Crystal record: MoNiB (Pnma)

The starting structure is that of ReCoB (Pnma), with Co replaced by Ni, and Re replaced by Mo.

VASP relaxed the atoms and the lattice in PBE, with PBE PAW potentials (B, Ni_pv, Mo_pv), a 520 eV cutoff, Gaussian smearing of 0.1 eV and 5×8×4 k-points along the computed cell's own vectors. The spins are collinear and spin–orbit coupling is left out, so no moment has an orbital part. An atom's moment is the part within a sphere round it, so the atoms' moments needn't add up to the cell's.

Computing times, on virtual CPUs of a shared server
Method | k-points | Work | Runs | Total CPU time
PBE (VASP) | 5×8×4 | 1 cell of 12 atoms, relaxed | 6 | 2.8 h
A total includes any relaxation, mostly from another method's geometry, and further runs for band edges, spin states, other properties or references, whose cells and meshes can differ.

The PBE formation energy is against the pure elements, each relaxed by the same method, and has no fitted corrections. In a test on known compounds, such values lay typically 0.05 eV per atom from measured enthalpies, and over 0.18 in one case of ten. It doesn't show whether the crystal is stable against other compounds.

The crystal is orthorhombic (Pnma). Its 12-atom cell in JSON:
{"lattice_angstrom": [[5.7355, 0.0, 0.0], [0.0, 3.263, 0.0], [0.0, 0.0, 6.6329]], "species": ["B", "B", "B", "B", "Ni", "Ni", "Ni", "Ni", "Mo", "Mo", "Mo", "Mo"], "fractional": [[0.2704, 0.25, 0.8707], [0.7296, 0.75, 0.1293], [0.7704, 0.25, 0.6293], [0.2296, 0.75, 0.3707], [0.854, 0.75, 0.4428], [0.146, 0.25, 0.5572], [0.354, 0.75, 0.0572], [0.646, 0.25, 0.9428], [0.5286, 0.25, 0.3307], [0.4714, 0.75, 0.6693], [0.0286, 0.25, 0.1693], [0.9714, 0.75, 0.8307]]}

Spin moments in μB, in the same order of atoms:
PBE: 0.00 0.00 0.00 0.00 0.00 0.00 0.00 0.00 0.00 0.00 0.00 0.00

Net spin moment of the 12-atom cell: PBE gives 0.00 μB
Formation energy: PBE gives −0.395 eV/atom
Volume: PBE gives 10.34 Å³ per atom

In PBE the state given has no atom with a moment of 0.1 μB or more, and no gap or one of under 0.1 eV. Its spins started with sizes of 1.5 μB on Ni. The crystal was first relaxed from a start with parallel spins, and two other patterns of signs were then tried at that geometry. Both ended with much the same moments as the first. An order that wasn't tried may lie lower. The relaxation kept the symmetry of the atoms and their starting spins. Any distortions of under 0.02 Å were then averaged out.